Relaxed structures: Mg2C3

In Mg2C3, every C atom was replaced by Si or Ge. Each began in the structure of Mg2C3, and the atoms and the lattice relaxed within its symmetry.

Mg2C3 (Pnnm), relaxed in r2SCAN (VASP):
{"group": "Pnnm", "cell": {"a": 5.259, "b": 6.392, "c": 3.711}, "sites": [["C", "2a", 0, 0, 0], ["C", "4g", 0.2075, 0.8825, 0], ["Mg", "4g", 0.1086, 0.7088, 0.5]]}

Mg2C3 (Pnnm), relaxed in LDA (GPAW):
{"group": "Pnnm", "cell": {"a": 5.221, "b": 6.325, "c": 3.663}, "sites": [["C", "2a", 0, 0, 0], ["C", "4g", 0.2086, 0.8821, 0], ["Mg", "4g", 0.1088, 0.7084, 0.5]]}

Mg2Si3 (Pnnm), unstable to distortion according to a learned potential, relaxed in PBEsol (VASP):
{"group": "Pnnm", "cell": {"a": 5.65, "b": 6.48, "c": 5.162}, "sites": [["Mg", "4g", 0.1076, 0.7684, 0.5], ["Si", "2a", 0, 0, 0], ["Si", "4g", 0.1385, 0.6331, 0]]}

Mg2Si3 (Pnnm), unstable to distortion according to a learned potential, relaxed in LDA (GPAW):
{"group": "Pnnm", "cell": {"a": 5.608, "b": 6.459, "c": 5.094}, "sites": [["Mg", "4g", 0.109, 0.7692, 0.5], ["Si", "2a", 0, 0, 0], ["Si", "4g", 0.1405, 0.6319, 0]]}

Mg2Ge3 (Pnnm), unstable to distortion according to a learned potential, relaxed in PBEsol (VASP):
{"group": "Pnnm", "cell": {"a": 5.601, "b": 7.465, "c": 4.899}, "sites": [["Ge", "2a", 0, 0, 0], ["Ge", "4g", 0.1568, 0.6214, 0], ["Mg", "4g", 0.1379, 0.7836, 0.5]]}

Mg2Ge3 (Pnnm), unstable to distortion according to a learned potential, relaxed in LDA (GPAW):
{"group": "Pnnm", "cell": {"a": 5.55, "b": 7.398, "c": 4.845}, "sites": [["Ge", "2a", 0, 0, 0], ["Ge", "4g", 0.1578, 0.6215, 0], ["Mg", "4g", 0.1389, 0.7838, 0.5]]}
